Relaxed structures: IrRhAl4

The outermost plane of Al on both faces of a (010) film of IrRhAl4 was replaced by Co, Ni or Pt. The film has 24 atoms in its cell. They relaxed, at the in-plane lattice that an earlier step gave it.

A (010) film of IrRhAl4, about 7 Å thick (on the ordered crystal's own axes), relaxed in PBEsol:
24
Lattice="5.8253 -0.0001 0 -2.9087 8.0551 0 0 0 18.3523" pbc="T T F"
Al 1.444 1.489 6.502
Al 4.386 1.48 6.502
Al -1.47 6.575 6.502
Al 1.473 6.566 6.502
Rh -1.454 4.028 6.762
Ir 1.458 4.027 6.775
Ir 2.913 0 8.04
Rh 0 0 8.123
Al 2.917 2.757 8.347
Al 0 5.298 8.347
Al 0 2.782 8.371
Al 2.917 5.272 8.371
Al 4.371 1.245 9.981
Al 1.454 1.27 10.005
Al -1.454 6.81 9.981
Al 1.462 6.785 10.005
Rh -1.454 4.028 10.229
Ir 1.458 4.027 10.313
Rh 0 0 11.59
Ir 2.913 0 11.578
Al -0.015 2.547 11.85
Al 2.927 2.538 11.851
Al -0.011 5.517 11.851
Al 2.932 5.508 11.85

A (010) film of IrRhAl4, about 7 Å thick (on the ordered crystal's own axes), relaxed in r2SCAN:
24
Lattice="5.8253 -0.0001 0 -2.9087 8.0551 0 0 0 18.3523" pbc="T T F"
Al 1.438 1.493 6.508
Al 4.394 1.484 6.514
Al -1.478 6.571 6.514
Al 1.479 6.562 6.508
Rh -1.454 4.028 6.761
Ir 1.458 4.027 6.766
Ir 2.913 0 8.005
Rh 0 0 8.126
Al 2.912 2.757 8.342
Al 0.005 5.298 8.342
Al 0.007 2.786 8.375
Al 2.91 5.269 8.375
Al 4.364 1.241 9.977
Al 1.459 1.27 10.01
Al -1.448 6.814 9.977
Al 1.457 6.785 10.01
Rh -1.454 4.028 10.227
Ir 1.458 4.027 10.347
Rh 0 0 11.591
Ir 2.913 0 11.587
Al -0.023 2.543 11.839
Al 2.933 2.534 11.844
Al -0.017 5.521 11.844
Al 2.94 5.512 11.839

A (010) film of IrRhAl4, about 7 Å thick (on the ordered crystal's own axes), with Co for the outermost Al, spin-polarized, relaxed in PBEsol:
24
Lattice="5.8253 -0.0001 0 -2.9087 8.0551 0 0 0 18.3498" pbc="T T F"
Ir 1.458 4.027 6.635
Co 1.185 1.18 6.744
Rh -1.454 4.028 6.738
Co 1.731 6.875 6.744
Co 4.664 1.173 6.779
Co -1.747 6.882 6.779
Al 2.883 2.577 8.018
Al 0.033 5.478 8.018
Ir 2.913 0 8.234
Al 0.098 2.734 8.215
Al 2.818 5.321 8.215
Rh 0 0 8.704
Rh -1.454 4.028 9.646
Al 4.273 1.294 10.135
Ir 1.458 4.027 10.116
Al -1.356 6.761 10.135
Al 1.488 1.451 10.332
Al 1.429 6.604 10.332
Rh 0 0 11.611
Co 3.186 2.848 11.606
Co -0.293 2.855 11.571
Co -0.269 5.207 11.606
Co 3.21 5.2 11.571
Ir 2.913 0 11.715

A (010) film of IrRhAl4, about 7 Å thick (on the ordered crystal's own axes), with Co for the outermost Al, spin-polarized, relaxed in r2SCAN:
24
Lattice="5.8253 -0.0001 0 -2.9087 8.0551 0 0 0 18.3498" pbc="T T F"
Co 1.352 1.318 6.665
Co 4.48 1.282 6.684
Rh -1.454 4.028 6.741
Ir 1.458 4.027 6.706
Co 1.565 6.737 6.665
Co -1.564 6.773 6.684
Al 0.027 2.714 8.235
Al 2.894 2.66 8.18
Al 2.89 5.341 8.235
Al 0.023 5.395 8.18
Ir 2.913 0 8.315
Rh 0 0 8.517
Rh -1.454 4.028 9.832
Ir 1.458 4.027 10.035
Al 4.344 1.314 10.115
Al -1.427 6.741 10.115
Al 1.477 1.368 10.17
Al 1.439 6.687 10.17
Rh 0 0 11.609
Ir 2.913 0 11.644
Co -0.109 2.745 11.666
Co 3.019 2.71 11.685
Co -0.103 5.345 11.685
Co 3.026 5.31 11.666

A (010) film of IrRhAl4, about 7 Å thick (on the ordered crystal's own axes), with Ni for the outermost Al, spin-polarized, relaxed in PBEsol:
24
Lattice="5.8253 -0.0001 0 -2.9087 8.0551 0 0 0 18.3498" pbc="T T F"
Ir 1.458 4.027 6.629
Rh -1.454 4.028 6.732
Ni 1.308 1.241 6.817
Ni 1.608 6.814 6.817
Ni 4.536 1.249 6.867
Ni -1.619 6.806 6.867
Al 2.876 2.612 8.065
Al 0.041 5.443 8.065
Al 0.07 2.703 8.181
Al 2.846 5.351 8.181
Ir 2.913 0 8.336
Rh 0 0 8.679
Rh -1.454 4.028 9.671
Ir 1.458 4.027 10.014
Al 4.301 1.324 10.168
Al -1.384 6.731 10.168
Al 1.495 1.415 10.285
Al 1.421 6.64 10.285
Ni -0.165 2.778 11.483
Ni 3.063 2.787 11.533
Ni -0.146 5.268 11.533
Ni 3.082 5.276 11.483
Rh 0 0 11.618
Ir 2.913 0 11.721

A (010) film of IrRhAl4, about 7 Å thick (on the ordered crystal's own axes), with Ni for the outermost Al, spin-polarized, relaxed in r2SCAN (doubtful):
24
Lattice="5.8253 -0.0001 0 -2.9087 8.0551 0 0 0 18.3498" pbc="T T F"
Rh -1.454 4.028 6.724
Ir 1.458 4.027 6.655
Ni 1.349 1.245 6.786
Ni 4.494 1.239 6.824
Ni -1.578 6.816 6.824
Ni 1.567 6.81 6.786
Al 2.882 2.628 8.091
Al 0.035 5.427 8.091
Al 0.057 2.694 8.174
Al 2.86 5.361 8.174
Ir 2.913 0 8.331
Rh 0 0 8.665
Rh -1.454 4.028 9.685
Ir 1.458 4.027 10.019
Al 4.314 1.333 10.176
Al -1.398 6.722 10.176
Al 1.489 1.399 10.259
Al 1.428 6.656 10.259
Ni -0.123 2.789 11.526
Ni 3.04 5.266 11.526
Rh 0 0 11.625
Ni 3.022 2.782 11.564
Ni -0.105 5.273 11.564
Ir 2.913 0 11.695

A (010) film of IrRhAl4, about 7 Å thick (on the ordered crystal's own axes), with Pt for the outermost Al, relaxed in PBEsol:
24
Lattice="5.8253 -0.0001 0 -2.9087 8.0551 0 0 0 18.3498" pbc="T T F"
Ir 1.458 4.027 6.544
Pt 1.427 1.325 6.594
Pt 4.404 1.321 6.632
Rh -1.454 4.028 6.641
Pt -1.488 6.734 6.632
Pt 1.49 6.73 6.594
Al 0.036 2.684 8.104
Al 2.882 2.659 8.095
Al 0.035 5.396 8.095
Al 2.881 5.371 8.104
Ir 2.913 0 8.527
Rh 0 0 8.674
Rh -1.454 4.028 9.676
Ir 1.458 4.027 9.823
Al 4.335 1.343 10.246
Al -1.419 6.712 10.246
Al 1.489 1.368 10.255
Al 1.428 6.686 10.255
Rh 0 0 11.709
Pt -0.033 2.706 11.717
Pt 2.95 5.349 11.717
Ir 2.913 0 11.806
Pt 2.944 2.702 11.755
Pt -0.027 5.353 11.755

A (010) film of IrRhAl4, about 7 Å thick (on the ordered crystal's own axes), with Pt for the outermost Al, relaxed in r2SCAN:
24
Lattice="5.8253 -0.0001 0 -2.9087 8.0551 0 0 0 18.3498" pbc="T T F"
Pt 1.43 1.323 6.588
Pt 4.38 1.314 6.62
Rh -1.454 4.028 6.622
Ir 1.458 4.027 6.591
Pt -1.464 6.741 6.62
Pt 1.487 6.732 6.588
Al 0.014 2.673 8.086
Al 2.893 2.652 8.09
Al 0.023 5.402 8.09
Al 2.903 5.382 8.086
Ir 2.913 0 8.586
Rh 0 0 8.687
Rh -1.454 4.028 9.663
Ir 1.458 4.027 9.764
Al 1.478 1.375 10.259
Al 4.357 1.355 10.264
Al -1.441 6.7 10.264
Al 1.439 6.68 10.259
Rh 0 0 11.728
Pt -0.009 2.714 11.73
Pt 2.926 5.341 11.73
Ir 2.913 0 11.759
Pt 2.941 2.704 11.762
Pt -0.025 5.35 11.762
